Relaxed structures: MnCu3Al4

One point defect at a time was put into MnCu3Al4: Mn-on-Cu antisite (next to 8 Al and 6 Cu); Cu vacancy (next to 8 Al, 5 Cu and 1 Mn). The perfect cell has 32 atoms. Its lattice was held, and the atoms relaxed.

A neutral Mn-on-Cu antisite (next to 8 Al and 6 Cu) in MnCu3Al4 (P4/mmm), 32-atom cell, spin-polarized, relaxed in r2SCAN:
{"group": "I4/mmm", "cell": {"a": 5.725, "c": 25.526}, "sites": [["Al", "16m", 0.2471, 0.2471, 0.0605], ["Al", "16m", 0.2497, 0.2497, 0.184], ["Cu", "2b", 0, 0, 0.5], ["Cu", "4c", 0, 0.5, 0], ["Cu", "4e", 0, 0, 0.1217], ["Cu", "4e", 0, 0, 0.38], ["Cu", "8g", 0, 0.5, 0.1227], ["Mn", "2a", 0, 0, 0], ["Mn", "4d", 0, 0.5, 0.25], ["Mn", "4e", 0, 0, 0.2508]]}

A neutral Mn-on-Cu antisite (next to 8 Al and 6 Cu) in MnCu3Al4 (P4/mmm), 32-atom cell, spin-polarized, relaxed in PBEsol:
{"group": "I4/mmm", "cell": {"a": 5.816, "c": 24.028}, "sites": [["Al", "16m", 0.2456, 0.2456, 0.0626], ["Al", "16m", 0.249, 0.249, 0.309], ["Cu", "2b", 0, 0, 0.5], ["Cu", "4c", 0, 0.5, 0], ["Cu", "4e", 0, 0, 0.1263], ["Cu", "4e", 0, 0, 0.3769], ["Cu", "8g", 0, 0.5, 0.1277], ["Mn", "2a", 0, 0, 0], ["Mn", "4d", 0, 0.5, 0.25], ["Mn", "4e", 0, 0, 0.2497]]}

A neutral Cu vacancy (next to 8 Al, 5 Cu and 1 Mn) in MnCu3Al4 (P4/mmm), 32-atom cell, spin-polarized, relaxed in r2SCAN:
{"group": "I4mm", "cell": {"a": 5.725, "c": 25.526}, "sites": [["Al", "8c", 0.2417, 0.2417, 0.1859], ["Al", "8c", 0.2447, 0.2447, 0.0685], ["Al", "8c", 0.2477, 0.2477, 0.8107], ["Al", "8c", 0.2485, 0.2485, 0.4356], ["Cu", "2a", 0, 0, 0.2495], ["Cu", "2a", 0, 0, 0.3714], ["Cu", "2a", 0, 0, 0.629], ["Cu", "2a", 0, 0, 0.7455], ["Cu", "2a", 0, 0, 0.8731], ["Cu", "4b", 0, 0.5, 0.1284], ["Cu", "4b", 0, 0.5, 0.249], ["Cu", "4b", 0, 0.5, 0.372], ["Mn", "2a", 0, 0, 0.0005], ["Mn", "2a", 0, 0, 0.5029], ["Mn", "4b", 0, 0.5, 0.0019]]}

A neutral Cu vacancy (next to 8 Al, 5 Cu and 1 Mn) in MnCu3Al4 (P4/mmm), 32-atom cell, spin-polarized, relaxed in PBEsol:
{"group": "I4mm", "cell": {"a": 5.816, "c": 24.028}, "sites": [["Al", "8c", 0.2404, 0.2404, 0.1836], ["Al", "8c", 0.2429, 0.2429, 0.0605], ["Al", "8c", 0.2459, 0.2459, 0.4426], ["Al", "8c", 0.246, 0.246, 0.8134], ["Cu", "2a", 0, 0, 0.251], ["Cu", "2a", 0, 0, 0.374], ["Cu", "2a", 0, 0, 0.6242], ["Cu", "2a", 0, 0, 0.7447], ["Cu", "2a", 0, 0, 0.8789], ["Cu", "4b", 0, 0.5, 0.1237], ["Cu", "4b", 0, 0.5, 0.2492], ["Cu", "4b", 0, 0.5, 0.3769], ["Mn", "2a", 0, 0, 0.5038], ["Mn", "2a", 0, 0, 0.9974], ["Mn", "4b", 0, 0.5, 0.0016]]}
